Computed properties of LaAuZn2Si (Imm2)

LaAuZn2Si was modelled from LaAuZn2Ge (Imm2) by replacing Ge by Si.

Method
Structure relaxed by r2SCAN in our DFT code. Relaxed separately: PBEsol (our DFT code).

Computing times, on virtual CPUs of a shared AMD EPYC server
Method | k-points | One run
r2SCAN (our DFT code) | 9×9×9 | 68 s on 1 CPU
PBEsol (our DFT code) | 9×9×9 | 52 s on 1 CPU
r2SCAN-L (VASP) | 9×9×9 | not given
rSCAN (GPAW) | 9×9×9 | not given
N12-SX (VASP) | 8×8×8 | not given
HSE06 (our DFT code) | 7×7×7 | 52 s on 4 CPUs
One run is the wall time to compute the 5-atom cell from scratch, at fixed geometry with those k-points, plus any analysis of its bands, orbitals and charges, which differs between methods. N12-SX (VASP) takes its exact exchange from every second k-point along each axis.

The plasma energy is the unscreened one, from the bands' slopes on the Fermi surface, which was sampled on a fine grid of its own, and not on the k-mesh. It is not the plasmon's energy, which is shifted by transitions between bands. Among metals that have been measured, Drude fits to optical data mostly come within 10% of such values for simple and noble metals. They are up to about 40% lower for transition metals and their compounds, and lower still for strongly correlated ones. The mean over directions is a root mean square. Spin-orbit coupling can matter with Au: in tests on metals with 5d elements, it lowered the plasma energy by 5% typically and 17% at most. The resistivity is only the part that phonons cause in a perfect, ordered crystal, by the Boltzmann equation with harmonic phonons and no thermal expansion. In tests, half of 74 compounds measured 1.1 to 2 times r2SCAN's value, or 1.2 to 2.1 times PBEsol's, in part from their defects. A quarter measured more, carbides often several times as much, and a few about a third less than was computed. Spin-orbit coupling is left out, and can matter with Au: in tests with Ta, W, Re, Ir and Pt, leaving it out put the resistivity 4 to 36% low. The mean over directions is the inverse of the mean conductivity, and is near a polycrystal's value.

Structure
Orthorhombic, Imm2 (No. 44), with a = 4.268 Å, b = 4.300 Å, c = 10.544 Å
Zn 2a (0, 0, 0.3839), 2b (0, 1/2, 0.2488)
Si 2a (0, 0, 0.6144)
La 2a (0, 0, 0.9980)
Au 2b (1/2, 0, 0.2416)

Properties
Property | r2SCAN | PBEsol
Formation energy (eV/atom) | −0.599 | −0.577
Volume per atom (Å³) | 19.35 | 18.82
Resistivity from phonons at 300 K (mean over directions), in μΩ cm | 20.2 | 19.6
Drude plasma energy (mean over directions), in eV | 4.91 | 4.81

It has no band gap in r2SCAN. It has none in N12-SX or HSE06 either.

Stability
At 0 K, r2SCAN finds no imaginary vibration in a supercell of 135 atoms.